Relaxed structures: Ti4GaC2Bi

A uniaxial stress strained Ti4GaC2Bi along [0001]. Positive strain is tensile. The atoms and the rest of the lattice relaxed, so that the only stress is the imposed one.

Ti4GaC2Bi (P-6m2), -0.75% uniaxial strain along [0001], relaxed in PBE (VASP):
{"group": "P-6m2", "cell": {"a": 3.191, "c": 13.511}, "sites": [["Bi", "1c", "1/3", "2/3", 0], ["C", "2i", "2/3", "1/3", 0.2573], ["Ga", "1b", 0, 0, 0.5], ["Ti", "2g", 0, 0, 0.1775], ["Ti", "2h", "1/3", "2/3", 0.3396]]}

Ti4GaC2Bi (P-6m2), +0.75% uniaxial strain along [0001], relaxed in PBE (VASP):
{"group": "P-6m2", "cell": {"a": 3.184, "c": 13.715}, "sites": [["Bi", "1c", "1/3", "2/3", 0], ["C", "2i", "2/3", "1/3", 0.2575], ["Ga", "1b", 0, 0, 0.5], ["Ti", "2g", 0, 0, 0.1784], ["Ti", "2h", "1/3", "2/3", 0.3391]]}

Ti4GaC2Bi (P-6m2), +1.5% uniaxial strain along [0001], relaxed in PBE (VASP):
{"group": "P-6m2", "cell": {"a": 3.18, "c": 13.818}, "sites": [["Bi", "1c", "1/3", "2/3", 0], ["C", "2i", "2/3", "1/3", 0.2576], ["Ga", "1b", 0, 0, 0.5], ["Ti", "2g", 0, 0, 0.1789], ["Ti", "2h", "1/3", "2/3", 0.3389]]}

Ti4GaC2Bi (P-6m2), +1.5% uniaxial strain along [0001], other dimensions held, relaxed in PBE (VASP):
{"group": "P-6m2", "cell": {"a": 3.187, "c": 13.818}, "sites": [["Bi", "1c", "1/3", "2/3", 0], ["C", "2i", "2/3", "1/3", 0.2576], ["Ga", "1b", 0, 0, 0.5], ["Ti", "2g", 0, 0, 0.179], ["Ti", "2h", "1/3", "2/3", 0.3388]]}
